Relaxed structures: SnSi6C2Ge5

Hydrostatic pressure was applied to SnSi6C2Ge5. The atoms and the lattice relaxed at each pressure.

SnSi6C2Ge5 (R3m), relaxed in PBEsol (VASP):
{"group": "R3m", "cell": {"a": 3.753, "c": 64.757}, "sites": [["C", "3a", 0, 0, 0.3946], ["C", "3a", 0, 0, 0.8224], ["Ge", "3a", 0, 0, 0.1043], ["Ge", "3a", 0, 0, 0.2492], ["Ge", "3a", 0, 0, 0.5322], ["Ge", "3a", 0, 0, 0.6831], ["Ge", "3a", 0, 0, 0.9662], ["Si", "3a", 0, 0, 0.003], ["Si", "3a", 0, 0, 0.286], ["Si", "3a", 0, 0, 0.4239], ["Si", "3a", 0, 0, 0.5689], ["Si", "3a", 0, 0, 0.7199], ["Si", "3a", 0, 0, 0.8515], ["Sn", "3a", 0, 0, 0.1448]]}

SnSi6C2Ge5 (R3m), at 1.5 GPa, relaxed in r2SCAN (VASP):
{"group": "R3m", "cell": {"a": 3.743, "c": 64.469}, "sites": [["C", "3a", 0, 0, 0.3947], ["C", "3a", 0, 0, 0.8226], ["Ge", "3a", 0, 0, 0.1043], ["Ge", "3a", 0, 0, 0.2491], ["Ge", "3a", 0, 0, 0.5323], ["Ge", "3a", 0, 0, 0.6828], ["Ge", "3a", 0, 0, 0.966], ["Si", "3a", 0, 0, 0.0028], ["Si", "3a", 0, 0, 0.2859], ["Si", "3a", 0, 0, 0.4241], ["Si", "3a", 0, 0, 0.569], ["Si", "3a", 0, 0, 0.7196], ["Si", "3a", 0, 0, 0.8518], ["Sn", "3a", 0, 0, 0.1449]]}

SnSi6C2Ge5 (R3m), at 1.5 GPa, relaxed in PBEsol (VASP):
{"group": "R3m", "cell": {"a": 3.731, "c": 64.467}, "sites": [["C", "3a", 0, 0, 0.3945], ["C", "3a", 0, 0, 0.8224], ["Ge", "3a", 0, 0, 0.1043], ["Ge", "3a", 0, 0, 0.2492], ["Ge", "3a", 0, 0, 0.5322], ["Ge", "3a", 0, 0, 0.6832], ["Ge", "3a", 0, 0, 0.9662], ["Si", "3a", 0, 0, 0.003], ["Si", "3a", 0, 0, 0.286], ["Si", "3a", 0, 0, 0.4239], ["Si", "3a", 0, 0, 0.5689], ["Si", "3a", 0, 0, 0.72], ["Si", "3a", 0, 0, 0.8515], ["Sn", "3a", 0, 0, 0.1447]]}

SnSi6C2Ge5 (R3m), at 3 GPa, relaxed in r2SCAN (VASP):
{"group": "R3m", "cell": {"a": 3.724, "c": 64.2}, "sites": [["C", "3a", 0, 0, 0.3946], ["C", "3a", 0, 0, 0.8226], ["Ge", "3a", 0, 0, 0.1044], ["Ge", "3a", 0, 0, 0.2491], ["Ge", "3a", 0, 0, 0.5323], ["Ge", "3a", 0, 0, 0.6829], ["Ge", "3a", 0, 0, 0.966], ["Si", "3a", 0, 0, 0.0028], ["Si", "3a", 0, 0, 0.2859], ["Si", "3a", 0, 0, 0.4241], ["Si", "3a", 0, 0, 0.569], ["Si", "3a", 0, 0, 0.7196], ["Si", "3a", 0, 0, 0.8518], ["Sn", "3a", 0, 0, 0.1449]]}

SnSi6C2Ge5 (R3m), at 3 GPa, relaxed in PBEsol (VASP):
{"group": "R3m", "cell": {"a": 3.71, "c": 64.199}, "sites": [["C", "3a", 0, 0, 0.3944], ["C", "3a", 0, 0, 0.8223], ["Ge", "3a", 0, 0, 0.1043], ["Ge", "3a", 0, 0, 0.2492], ["Ge", "3a", 0, 0, 0.5322], ["Ge", "3a", 0, 0, 0.6833], ["Ge", "3a", 0, 0, 0.9663], ["Si", "3a", 0, 0, 0.0031], ["Si", "3a", 0, 0, 0.286], ["Si", "3a", 0, 0, 0.4239], ["Si", "3a", 0, 0, 0.5688], ["Si", "3a", 0, 0, 0.72], ["Si", "3a", 0, 0, 0.8515], ["Sn", "3a", 0, 0, 0.1447]]}

SnSi6C2Ge5 (R3m), at 4.5 GPa, relaxed in r2SCAN (VASP):
{"group": "R3m", "cell": {"a": 3.706, "c": 63.95}, "sites": [["C", "3a", 0, 0, 0.3946], ["C", "3a", 0, 0, 0.8225], ["Ge", "3a", 0, 0, 0.1044], ["Ge", "3a", 0, 0, 0.2492], ["Ge", "3a", 0, 0, 0.5323], ["Ge", "3a", 0, 0, 0.6829], ["Ge", "3a", 0, 0, 0.9661], ["Si", "3a", 0, 0, 0.0029], ["Si", "3a", 0, 0, 0.2859], ["Si", "3a", 0, 0, 0.4241], ["Si", "3a", 0, 0, 0.569], ["Si", "3a", 0, 0, 0.7196], ["Si", "3a", 0, 0, 0.8518], ["Sn", "3a", 0, 0, 0.1448]]}

SnSi6C2Ge5 (R3m), at 4.5 GPa, relaxed in PBEsol (VASP):
{"group": "R3m", "cell": {"a": 3.69, "c": 63.955}, "sites": [["C", "3a", 0, 0, 0.1778], ["C", "3a", 0, 0, 0.6056], ["Ge", "3a", 0, 0, 0.0336], ["Ge", "3a", 0, 0, 0.3166], ["Ge", "3a", 0, 0, 0.4677], ["Ge", "3a", 0, 0, 0.7507], ["Ge", "3a", 0, 0, 0.8956], ["Si", "3a", 0, 0, 0.1486], ["Si", "3a", 0, 0, 0.28], ["Si", "3a", 0, 0, 0.4312], ["Si", "3a", 0, 0, 0.5761], ["Si", "3a", 0, 0, 0.714], ["Si", "3a", 0, 0, 0.9969], ["Sn", "3a", 0, 0, 0.8554]]}

SnSi6C2Ge5 (R3m), at 6 GPa, relaxed in r2SCAN (VASP):
{"group": "R3m", "cell": {"a": 3.688, "c": 63.718}, "sites": [["C", "3a", 0, 0, 0.1776], ["C", "3a", 0, 0, 0.6055], ["Ge", "3a", 0, 0, 0.0339], ["Ge", "3a", 0, 0, 0.317], ["Ge", "3a", 0, 0, 0.4676], ["Ge", "3a", 0, 0, 0.7508], ["Ge", "3a", 0, 0, 0.8956], ["Si", "3a", 0, 0, 0.1483], ["Si", "3a", 0, 0, 0.2804], ["Si", "3a", 0, 0, 0.431], ["Si", "3a", 0, 0, 0.5759], ["Si", "3a", 0, 0, 0.7141], ["Si", "3a", 0, 0, 0.9971], ["Sn", "3a", 0, 0, 0.8552]]}

SnSi6C2Ge5 (R3m), at 6 GPa, relaxed in PBEsol (VASP):
{"group": "R3m", "cell": {"a": 3.672, "c": 63.728}, "sites": [["C", "3a", 0, 0, 0.1779], ["C", "3a", 0, 0, 0.6057], ["Ge", "3a", 0, 0, 0.0336], ["Ge", "3a", 0, 0, 0.3165], ["Ge", "3a", 0, 0, 0.4677], ["Ge", "3a", 0, 0, 0.7507], ["Ge", "3a", 0, 0, 0.8956], ["Si", "3a", 0, 0, 0.1486], ["Si", "3a", 0, 0, 0.2799], ["Si", "3a", 0, 0, 0.4312], ["Si", "3a", 0, 0, 0.5762], ["Si", "3a", 0, 0, 0.714], ["Si", "3a", 0, 0, 0.9969], ["Sn", "3a", 0, 0, 0.8554]]}
